Relaxed structures: Nb3Si

In Nb3Si, one Nb atom in 24 was replaced by V or Mn. All runs used one cell of 32 atoms, in which the atoms and the lattice relaxed.

V substituting for Nb in Nb3Si (Pm-3n), 1 in 24, relaxed in r2SCAN:
{"group": "I-4m2", "cell": {"a": 10.175, "c": 10.153}, "sites": [["Nb", "2a", 0, 0, 0], ["Nb", "2b", 0, 0, 0.5], ["Nb", "2c", 0, 0.5, 0.25], ["Nb", "4e", 0, 0, 0.25], ["Nb", "4f", 0, 0.5, 0.5054], ["Nb", "16j", 0.1247, 0.2517, 0.6262], ["Nb", "16j", 0.1249, 0.25, 0.1242], ["Si", "8i", 0, 0.2508, 0.3753], ["Si", "8i", 0, 0.2526, 0.8745], ["V", "2d", 0, 0.5, 0.75]]}

V substituting for Nb in Nb3Si (Pm-3n), 1 in 24, relaxed in PBEsol:
{"group": "I-4m2", "cell": {"a": 10.102, "c": 10.076}, "sites": [["Nb", "2a", 0, 0, 0], ["Nb", "2b", 0, 0, 0.5], ["Nb", "2c", 0, 0.5, 0.25], ["Nb", "4e", 0, 0, 0.25], ["Nb", "4f", 0, 0.5, 0.5054], ["Nb", "16j", 0.1246, 0.2515, 0.6261], ["Nb", "16j", 0.1249, 0.2501, 0.1242], ["Si", "8i", 0, 0.2508, 0.3753], ["Si", "8i", 0, 0.2526, 0.8744], ["V", "2d", 0, 0.5, 0.75]]}

V substituting for Nb in Nb3Si (Pm-3n), 1 in 24, relaxed in HSE06:
{"group": "I-4m2", "cell": {"a": 10.142, "c": 10.112}, "sites": [["Nb", "2a", 0, 0, 0], ["Nb", "2b", 0, 0, 0.5], ["Nb", "2c", 0, 0.5, 0.25], ["Nb", "4e", 0, 0, 0.2507], ["Nb", "4f", 0, 0.5, 0.5067], ["Nb", "16j", 0.1248, 0.2499, 0.1239], ["Nb", "16j", 0.1254, 0.2521, 0.6268], ["Si", "8i", 0, 0.2509, 0.3758], ["Si", "8i", 0, 0.2519, 0.8749], ["V", "2d", 0, 0.5, 0.75]]}

V substituting for Nb in Nb3Si (Pm-3n), 1 in 24, relaxed in HISS (doubtful: the cells may differ in a second way, such as a distortion that only some of them made, so their differences needn't come from the stated change):
{"group": "I-4m2", "cell": {"a": 10.164, "c": 10.057}, "sites": [["Nb", "2a", 0, 0, 0], ["Nb", "2b", 0, 0, 0.5], ["Nb", "2c", 0, 0.5, 0.25], ["Nb", "4e", 0, 0, 0.2528], ["Nb", "4f", 0, 0.5, 0.5094], ["Nb", "16j", 0.1267, 0.25, 0.1242], ["Nb", "16j", 0.1285, 0.2521, 0.6269], ["Si", "8i", 0, 0.2498, 0.876], ["Si", "8i", 0, 0.2515, 0.3762], ["V", "2d", 0, 0.5, 0.75]]}

Mn substituting for Nb in Nb3Si (Pm-3n), 1 in 24, relaxed in r2SCAN:
{"group": "I-4m2", "cell": {"a": 10.153, "c": 10.135}, "sites": [["Mn", "2d", 0, 0.5, 0.75], ["Nb", "2a", 0, 0, 0], ["Nb", "2b", 0, 0, 0.5], ["Nb", "2c", 0, 0.5, 0.25], ["Nb", "4e", 0, 0, 0.2498], ["Nb", "4f", 0, 0.5, 0.511], ["Nb", "16j", 0.124, 0.2511, 0.6272], ["Nb", "16j", 0.1253, 0.251, 0.1237], ["Si", "8i", 0, 0.2518, 0.8754], ["Si", "8i", 0, 0.2519, 0.3755]]}

Mn substituting for Nb in Nb3Si (Pm-3n), 1 in 24, relaxed in PBEsol:
{"group": "I-4m2", "cell": {"a": 10.088, "c": 10.052}, "sites": [["Mn", "2d", 0, 0.5, 0.75], ["Nb", "2a", 0, 0, 0], ["Nb", "2b", 0, 0, 0.5], ["Nb", "2c", 0, 0.5, 0.25], ["Nb", "4e", 0, 0, 0.2497], ["Nb", "4f", 0, 0.5, 0.5103], ["Nb", "16j", 0.124, 0.2511, 0.6272], ["Nb", "16j", 0.1253, 0.2511, 0.1237], ["Si", "8i", 0, 0.2516, 0.3754], ["Si", "8i", 0, 0.252, 0.8751]]}

Mn substituting for Nb in Nb3Si (Pm-3n), 1 in 24, relaxed in HSE06:
{"group": "I-4m2", "cell": {"a": 10.115, "c": 10.104}, "sites": [["Mn", "2d", 0, 0.5, 0.75], ["Nb", "2a", 0, 0, 0], ["Nb", "2b", 0, 0, 0.5], ["Nb", "2c", 0, 0.5, 0.25], ["Nb", "4e", 0, 0, 0.2512], ["Nb", "4f", 0, 0.5, 0.5138], ["Nb", "16j", 0.1242, 0.251, 0.6272], ["Nb", "16j", 0.1255, 0.251, 0.1238], ["Si", "8i", 0, 0.2507, 0.8759], ["Si", "8i", 0, 0.2522, 0.3757]]}

Mn substituting for Nb in Nb3Si (Pm-3n), 1 in 24, relaxed in HISS (doubtful: the cells may differ in a second way, such as a distortion that only some of them made, so their differences needn't come from the stated change):
{"group": "I-4m2", "cell": {"a": 10.063, "c": 10.188}, "sites": [["Mn", "2d", 0, 0.5, 0.75], ["Nb", "2a", 0, 0, 0], ["Nb", "2b", 0, 0, 0.5], ["Nb", "2c", 0, 0.5, 0.25], ["Nb", "4e", 0, 0, 0.2519], ["Nb", "4f", 0, 0.5, 0.5145], ["Nb", "16j", 0.1214, 0.2512, 0.1237], ["Nb", "16j", 0.1228, 0.2516, 0.6272], ["Si", "8i", 0, 0.2486, 0.8756], ["Si", "8i", 0, 0.2513, 0.3761]]}
